Nb2CrAg (P4/mmm)

This crystal was modelled from Zr2MoAg (P4/mmm) by replacing Mo by Cr, then replacing Zr by Nb.

How was it computed?
r2SCAN: meta-GGA DFT (VASP), gave the structure
PBEsol: plane-wave DFT (VASP), relaxed for itself
RPA@r2SCAN: random-phase approximation (VASP), at the r2SCAN geometry

Computing times, on virtual CPUs of a shared Intel Xeon server
Method | k-points | One run
r2SCAN (VASP) | 11×11×5 | 99 s on 1 CPU
PBEsol (VASP) | 11×11×5 | 46 s on 1 CPU
revTPSS (VASP) | 11×11×5 | 2.3 min on 1 CPU
RPA@r2SCAN (VASP) | n/a | 52 min on 16 CPUs
One run is the wall time to compute the 4-atom cell from scratch, at fixed geometry with those k-points, plus any analysis of its bands, orbitals and charges, which differs between methods. The RPA's time for a cell covers about twenty starts of its program, on the primitive cell and several k-meshes, which count as one run.

The properties listed below are for a state with no moment on Cr. The RPA's numerical error is about 5 meV per atom in a crystal with a clear gap and 15 in one without, or at times three times that, so it doesn't resolve smaller differences. Its formation energies count from magnetic elements whose own energies can be 0.1 to 0.2 eV per atom off. The Fermi velocity is from interpolated bands, which at times puts it 10 to 20% too low. The density of states is a broadened average over interpolated bands, and can be 20% or more from the value at the Fermi level itself.

Where are the atoms?
The crystal is tetragonal (P4/mmm). Its primitive cell in POSCAR format:
Nb2CrAg
1.0
-2.9946 0 0
0 -2.9946 0
0 0 7.3203
Nb Cr Ag
2 1 1
Direct
0 0 0.2098
0 0 0.7902
0.5 0.5 0
0.5 0.5 0.5

What does the calculation predict?
Formation energy (eV/atom): r2SCAN gives 0.283, PBEsol gives 0.209, RPA@r2SCAN gives 0.240
Volume per atom (Å³): r2SCAN gives 16.41, PBEsol gives 15.97
Density of states at E_F (states/eV per atom): r2SCAN gives 0.94, PBEsol gives 1.04
Highest phonon at Γ (cm⁻¹): PBEsol gives 261
Mean Fermi velocity (10⁵ m/s): r2SCAN gives 2.9, PBEsol gives 2.6

It has no band gap in r2SCAN, and the states at the Fermi level are mainly Nb d and Cr d. The machine-learned potential MACE-MPA-0 disagrees on the highest TO phonon at Γ, giving 170 cm⁻¹.

What is known of its stability?
At 0 K, r2SCAN finds it unstable against strain. In r2SCAN it is unstable against its elements.